Cubic AgAu3In8 from first principles

AgAu3In8 was built from AuIn2 (Fm-3m) by replacing 25% of the Au by Ag in an ordered pattern.

r2SCAN: meta-GGA DFT (VASP), gave the structure
PBEsol: plane-wave DFT (VASP), relaxed for itself

Computing times, on virtual CPUs of a shared Intel Xeon server
Method | k-points | One run
r2SCAN (VASP) | 5×5×5 | 3.2 min on 2 CPUs
PBEsol (VASP) | 5×5×5 | 1.9 min on 1 CPU
r2SCAN+rVV10 (VASP) | 5×5×5 | 8.9 min on 1 CPU
OFR2 (VASP) | 5×5×5 | 3.2 min on 1 CPU
One run is the wall time to compute the 12-atom cell from scratch, at fixed geometry with those k-points, plus any analysis of its bands, orbitals and charges, which differs between methods.

r2SCAN: This metal's shear constants change too much with the k-mesh or smearing to give. The thermal expansion is from quasi-harmonic theory to first order, for the perfect crystal. Against 74 measured crystals, r2SCAN's mean coefficient was typically 10% off, and one time in ten 30% or more. PBEsol's was no worse, at 9% and 21%. The phonons were computed in supercells, with k-meshes of their own and a smearing of 0.3 eV. The learned potential's expansion is only a rough guide: typically 10% off PBEsol's, and at times a third or more. A metal's electrons add a small part, which the learned potential leaves out. The heat capacity is that of harmonic phonons and any free electrons at the static lattice, with the work of expansion. Against 65 measured crystals, the heat capacity in r2SCAN or PBEsol was typically 1.5% off, and one time in ten 5% or more.

The crystal is cubic (Pm-3m). Its primitive cell in JSON:
{"lattice_angstrom": [[0.0, 6.5899, 0.0], [0.0, 0.0, 6.5899], [6.5899, 0.0, 0.0]], "species": ["In", "In", "In", "In", "In", "In", "In", "In", "Ag", "Au", "Au", "Au"], "fractional": [[0.25, 0.25, 0.25], [0.25, 0.75, 0.75], [0.75, 0.25, 0.75], [0.75, 0.75, 0.25], [0.75, 0.75, 0.75], [0.75, 0.25, 0.25], [0.25, 0.75, 0.25], [0.25, 0.25, 0.75], [0.0, 0.0, 0.0], [0.0, 0.5, 0.5], [0.5, 0.0, 0.5], [0.5, 0.5, 0.0]]}

Property | Method and value
Formation energy (eV/atom) | r2SCAN gives −0.243, PBEsol gives −0.192
Volume per atom (Å³) | r2SCAN gives 23.85, PBEsol gives 23.38
Mean linear thermal expansion coefficient at 300 K (10⁻⁶/K) | r2SCAN gives 20.6, PBEsol gives 19.3
Heat capacity at constant pressure at 300 K (J/(K·mol of atoms)) | r2SCAN gives 25.8, PBEsol gives 25.6

It has no band gap in r2SCAN.

At 0 K, r2SCAN finds no imaginary vibration at the zone centre.